Relaxed structures: GeAs2STe3

In a sheet of GeAs2STe3, every As atom was replaced by Sc, In or Bi. Each began in the structure of GeAs2STe3, and the atoms and the in-plane lattice relaxed within its symmetry.

A sheet of GeSc2STe3, relaxed in LDA (GPAW):
7
Lattice="3.9034 0 0 -1.9517 3.3804 0 0 0 23.1564" pbc="T T F"
Te 0 0 6.48
Sc 1.952 1.127 8.076
Te 0 2.254 9.974
Sc 0 0 11.891
S 1.952 1.127 12.965
Ge 0 2.254 15.457
Te 0 0 16.973

A sheet of GeIn2STe3, held on the lattice of GeAs2STe3, relaxed in LDA (GPAW):
7
Lattice="3.9084 0 0 -1.9542 3.3848 0 0 0 23.2184" pbc="T T F"
Te 0 0 6.537
In 1.954 1.128 8.191
Te 0 2.257 10.188
In 0 0 12.135
S 1.954 1.128 13.425
Ge 0 2.257 15.299
Te 0 0 16.796
